Relaxed structures: InSbOF5

In InSbOF5, every Sb atom was replaced by P, As or Bi. Each began in the structure of InSbOF5, and the atoms and the lattice relaxed within its symmetry.

InBiOF5 (C2/m), held on the lattice of InSbOF5, relaxed in PBEsol (VASP):
{"group": "C2/m", "cell": {"a": 9.362, "b": 7.053, "c": 8.362, "beta": 114.12}, "sites": [["Bi", "4i", 0.0096, 0, 0.2963], ["F", "4i", 0.0626, 0.5, 0.7745], ["F", "4i", 0.2386, 0.5, 0.5412], ["F", "4i", 0.2488, 0, 0.8782], ["F", "8j", 0.0766, 0.2189, 0.1623], ["In", "2b", 0, 0.5, 0], ["In", "2d", 0, 0.5, 0.5], ["O", "4h", 0, 0.1902, 0.5]]}
